Crystal record: Sc3Co2Si4 (C2/m)

The starting structure is a calculated one from the Alexandria database (agm003338196).

Method
Structure relaxed by r2SCAN in our DFT code. Also run on that structure: the hybrid HSE06 (our DFT code). Relaxed separately: PBEsol (our DFT code) and the machine-learned potential MACE-MPA-0.

Computing times, on virtual CPUs of a shared Intel Xeon server
Method | k-points | One run
r2SCAN (our DFT code) | 9×9×5 | 3.7 min on 2 CPUs
r2SCAN (VASP) | 9×9×5 | not given
PBEsol (our DFT code) | 9×9×5 | 99 s on 2 CPUs
r2SCAN (our DFT code, second run) | 9×9×5 | 68 s on 2 CPUs
HSE06 (our DFT code) | 9×9×5 | 4.7 min on 8 CPUs
MACE-MPA-0 | n/a | under 1 s on 1 CPU
One run is the wall time to compute the 9-atom cell from scratch, at fixed geometry with those k-points, plus any analysis of its bands, orbitals and charges, which differs between methods.

The properties listed below are for a state with no moment on Co. HSE06 tends to make a metal's bands too wide and its moments too large, so a GGA is often nearer to measurement. The density of states is a broadened average over interpolated bands, and can be 20% or more from the value at the Fermi level itself.

Structure
data_Sc3Co2Si4
_symmetry_space_group_name_H-M 'C2/m'
_symmetry_Int_Tables_number 12
_cell_length_a 9.898
_cell_length_b 3.905
_cell_length_c 7.459
_cell_angle_alpha 90
_cell_angle_beta 107.41
_cell_angle_gamma 90
loop_
_atom_site_label
_atom_site_fract_x
_atom_site_fract_y
_atom_site_fract_z
Si1 0.0937 0 0.4065
Si2 0.717 0 0.0784
Sc1 0 0 0
Sc2 0.3783 0 0.3066
Co1 0.311 0 0.6313

Stability
At 0 K, PBEsol finds no imaginary vibration at the zone centre.

Properties
Formation energy (eV/atom): r2SCAN gives −0.782, PBEsol gives −0.873, MACE-MPA-0 gives −0.802
Volume per atom (Å³): r2SCAN gives 15.28, PBEsol gives 14.99, MACE-MPA-0 gives 15.30
Bulk modulus (GPa): PBEsol gives 134, MACE-MPA-0 gives 125
Density of states at E_F (states/eV per atom): r2SCAN gives 0.55, HSE06 gives 0.37, PBEsol gives 0.59
Shear modulus (GPa): PBEsol gives 83, MACE-MPA-0 gives 76
Debye temperature from elasticity (K): PBEsol gives 574, MACE-MPA-0 gives 552
Highest phonon at Γ (cm⁻¹): PBEsol gives 448, MACE-MPA-0 gives 414

It has no band gap in r2SCAN, and the states at the Fermi level are mainly Sc d and Co d. It has none in HSE06 either.